Relaxed structures: WAs2

Biaxial strain was applied to WAs2 in the (001) plane. Positive strain is tensile. The atoms and the rest of the lattice relaxed, so that the only stress is the imposed one.

WAs2 (C2/m), relaxed in MS-B86bl (VASP):
{"group": "C2/m", "cell": {"a": 9.078, "b": 3.307, "c": 7.698, "beta": 119.27}, "sites": [["As", "4i", 0.0976, 0.5, 0.8915], ["As", "4i", 0.1453, 0, 0.5318], ["W", "4i", 0.1523, 0, 0.2009]]}

WAs2 (C2/m), -1% biaxial strain in the (001) plane, relaxed in r2SCAN (our DFT code):
{"group": "C2/m", "cell": {"a": 8.981, "b": 3.315, "c": 7.741, "beta": 119.13}, "sites": [["As", "4i", 0.0967, 0.5, 0.8927], ["As", "4i", 0.1451, 0, 0.5315], ["W", "4i", 0.1535, 0, 0.2021]]}

WAs2 (C2/m), -1% biaxial strain in the (001) plane, relaxed in PBEsol (our DFT code):
{"group": "C2/m", "cell": {"a": 8.966, "b": 3.268, "c": 7.695, "beta": 118.87}, "sites": [["As", "4i", 0.0979, 0.5, 0.891], ["As", "4i", 0.1452, 0, 0.5318], ["W", "4i", 0.1526, 0, 0.201]]}

WAs2 (C2/m), -1% biaxial strain in the (001) plane, relaxed in MS-B86bl (VASP):
{"group": "C2/m", "cell": {"a": 8.985, "b": 3.274, "c": 7.724, "beta": 118.95}, "sites": [["As", "4i", 0.0981, 0.5, 0.8914], ["As", "4i", 0.1452, 0, 0.5315], ["W", "4i", 0.1527, 0, 0.2015]]}

WAs2 (C2/m), -1% biaxial strain in the (001) plane, relaxed in HSE06 (our DFT code):
{"group": "C2/m", "cell": {"a": 8.932, "b": 3.271, "c": 7.753, "beta": 119.33}, "sites": [["As", "4i", 0.0966, 0.5, 0.8913], ["As", "4i", 0.1434, 0, 0.529], ["W", "4i", 0.1544, 0, 0.2033]]}

WAs2 (C2/m), -0.5% biaxial strain in the (001) plane, relaxed in r2SCAN (our DFT code):
{"group": "C2/m", "cell": {"a": 9.027, "b": 3.332, "c": 7.728, "beta": 119.28}, "sites": [["As", "4i", 0.0965, 0.5, 0.8928], ["As", "4i", 0.1451, 0, 0.5316], ["W", "4i", 0.1532, 0, 0.2018]]}

WAs2 (C2/m), -0.5% biaxial strain in the (001) plane, relaxed in PBEsol (our DFT code):
{"group": "C2/m", "cell": {"a": 9.012, "b": 3.284, "c": 7.681, "beta": 119.01}, "sites": [["As", "4i", 0.0977, 0.5, 0.891], ["As", "4i", 0.1453, 0, 0.532], ["W", "4i", 0.1524, 0, 0.2008]]}

WAs2 (C2/m), -0.5% biaxial strain in the (001) plane, relaxed in MS-B86bl (VASP):
{"group": "C2/m", "cell": {"a": 9.03, "b": 3.291, "c": 7.71, "beta": 119.09}, "sites": [["As", "4i", 0.0978, 0.5, 0.8914], ["As", "4i", 0.1452, 0, 0.5317], ["W", "4i", 0.1525, 0, 0.2012]]}

WAs2 (C2/m), -0.5% biaxial strain in the (001) plane, relaxed in HSE06 (our DFT code):
{"group": "C2/m", "cell": {"a": 8.977, "b": 3.287, "c": 7.741, "beta": 119.52}, "sites": [["As", "4i", 0.0963, 0.5, 0.8913], ["As", "4i", 0.1433, 0, 0.529], ["W", "4i", 0.1542, 0, 0.2031]]}

WAs2 (C2/m), +0.5% biaxial strain in the (001) plane, relaxed in r2SCAN (our DFT code):
{"group": "C2/m", "cell": {"a": 9.117, "b": 3.365, "c": 7.7, "beta": 119.56}, "sites": [["As", "4i", 0.0962, 0.5, 0.8931], ["As", "4i", 0.1453, 0, 0.5322], ["W", "4i", 0.1526, 0, 0.2012]]}

WAs2 (C2/m), +0.5% biaxial strain in the (001) plane, relaxed in PBEsol (our DFT code):
{"group": "C2/m", "cell": {"a": 9.102, "b": 3.317, "c": 7.653, "beta": 119.31}, "sites": [["As", "4i", 0.0973, 0.5, 0.8912], ["As", "4i", 0.1455, 0, 0.5326], ["W", "4i", 0.1518, 0, 0.2002]]}

WAs2 (C2/m), +0.5% biaxial strain in the (001) plane, relaxed in MS-B86bl (VASP):
{"group": "C2/m", "cell": {"a": 9.12, "b": 3.324, "c": 7.685, "beta": 119.39}, "sites": [["As", "4i", 0.0974, 0.5, 0.8917], ["As", "4i", 0.1455, 0, 0.5322], ["W", "4i", 0.152, 0, 0.2007]]}

WAs2 (C2/m), +0.5% biaxial strain in the (001) plane, relaxed in HSE06 (our DFT code):
{"group": "C2/m", "cell": {"a": 9.067, "b": 3.32, "c": 7.715, "beta": 119.79}, "sites": [["As", "4i", 0.0959, 0.5, 0.8915], ["As", "4i", 0.1434, 0, 0.5295], ["W", "4i", 0.1538, 0, 0.2026]]}

WAs2 (C2/m), +1% biaxial strain in the (001) plane, relaxed in r2SCAN (our DFT code):
{"group": "C2/m", "cell": {"a": 9.162, "b": 3.382, "c": 7.685, "beta": 119.69}, "sites": [["As", "4i", 0.0961, 0.5, 0.8934], ["As", "4i", 0.1455, 0, 0.5325], ["W", "4i", 0.1523, 0, 0.2008]]}

WAs2 (C2/m), +1% biaxial strain in the (001) plane, relaxed in PBEsol (our DFT code):
{"group": "C2/m", "cell": {"a": 9.147, "b": 3.334, "c": 7.639, "beta": 119.45}, "sites": [["As", "4i", 0.0971, 0.5, 0.8913], ["As", "4i", 0.1457, 0, 0.5329], ["W", "4i", 0.1516, 0, 0.1999]]}

WAs2 (C2/m), +1% biaxial strain in the (001) plane, relaxed in MS-B86bl (VASP):
{"group": "C2/m", "cell": {"a": 9.165, "b": 3.34, "c": 7.673, "beta": 119.54}, "sites": [["As", "4i", 0.0973, 0.5, 0.8919], ["As", "4i", 0.1456, 0, 0.5325], ["W", "4i", 0.1518, 0, 0.2004]]}

WAs2 (C2/m), +1% biaxial strain in the (001) plane, relaxed in HSE06 (our DFT code):
{"group": "C2/m", "cell": {"a": 9.111, "b": 3.337, "c": 7.702, "beta": 119.92}, "sites": [["As", "4i", 0.0957, 0.5, 0.8916], ["As", "4i", 0.1436, 0, 0.5298], ["W", "4i", 0.1535, 0, 0.2023]]}

WAs2 (C2/m), +1% biaxial strain in the (001) plane, other dimensions held, relaxed in r2SCAN (our DFT code):
{"group": "C2/m", "cell": {"a": 9.163, "b": 3.382, "c": 7.733, "beta": 119.66}, "sites": [["As", "4i", 0.0959, 0.5, 0.8936], ["As", "4i", 0.1457, 0, 0.5323], ["W", "4i", 0.1523, 0, 0.2013]]}

WAs2 (C2/m), +1% biaxial strain in the (001) plane, other dimensions held, relaxed in PBEsol (our DFT code):
{"group": "C2/m", "cell": {"a": 9.148, "b": 3.334, "c": 7.685, "beta": 119.4}, "sites": [["As", "4i", 0.0971, 0.5, 0.8918], ["As", "4i", 0.1459, 0, 0.5328], ["W", "4i", 0.1516, 0, 0.2002]]}

WAs2 (C2/m), +1% biaxial strain in the (001) plane, other dimensions held, relaxed in MS-B86bl (VASP):
{"group": "C2/m", "cell": {"a": 9.166, "b": 3.34, "c": 7.716, "beta": 119.48}, "sites": [["As", "4i", 0.0972, 0.5, 0.8923], ["As", "4i", 0.1458, 0, 0.5324], ["W", "4i", 0.1518, 0, 0.2008]]}

WAs2 (C2/m), +1% biaxial strain in the (001) plane, other dimensions held, relaxed in HSE06 (our DFT code):
{"group": "C2/m", "cell": {"a": 9.112, "b": 3.337, "c": 7.747, "beta": 119.87}, "sites": [["As", "4i", 0.0957, 0.5, 0.892], ["As", "4i", 0.1437, 0, 0.5297], ["W", "4i", 0.1535, 0, 0.2027]]}
